Relaxed structures: Ba2ZrTiO6

Hydrostatic pressure was applied to Ba2ZrTiO6. The atoms and the lattice relaxed at each pressure.

Ba2ZrTiO6 (Pmm2), at 3 GPa, relaxed in PBEsol (VASP):
{"group": "Pmm2", "cell": {"a": 4.08, "b": 8.068, "c": 4.127}, "sites": [["Ba", "2g", 0, 0.2588, 0.9529], ["O", "1a", 0, 0, 0.4631], ["O", "1b", 0, 0.5, 0.4646], ["O", "1c", 0.5, 0, 0.9635], ["O", "1d", 0.5, 0.5, 0.9851], ["O", "2h", 0.5, 0.2613, 0.474], ["Ti", "1d", 0.5, 0.5, 0.4292], ["Zr", "1c", 0.5, 0, 0.4603]]}

Ba2ZrTiO6 (Pmm2), at 6 GPa, relaxed in PBEsol (VASP):
{"group": "Pmm2", "cell": {"a": 4.058, "b": 8.029, "c": 4.095}, "sites": [["Ba", "2g", 0, 0.2587, 0.9542], ["O", "1a", 0, 0, 0.4624], ["O", "1b", 0, 0.5, 0.4643], ["O", "1c", 0.5, 0, 0.9632], ["O", "1d", 0.5, 0.5, 0.9819], ["O", "2h", 0.5, 0.2612, 0.4736], ["Ti", "1d", 0.5, 0.5, 0.4315], ["Zr", "1c", 0.5, 0, 0.4607]]}

Ba2ZrTiO6 (Pmm2), at 9 GPa, relaxed in PBEsol (VASP):
{"group": "Pmm2", "cell": {"a": 4.039, "b": 7.993, "c": 4.068}, "sites": [["Ba", "2g", 0, 0.2586, 0.9553], ["O", "1a", 0, 0, 0.4618], ["O", "1b", 0, 0.5, 0.4641], ["O", "1c", 0.5, 0, 0.963], ["O", "1d", 0.5, 0.5, 0.9789], ["O", "2h", 0.5, 0.2612, 0.4731], ["Ti", "1d", 0.5, 0.5, 0.4338], ["Zr", "1c", 0.5, 0, 0.461]]}
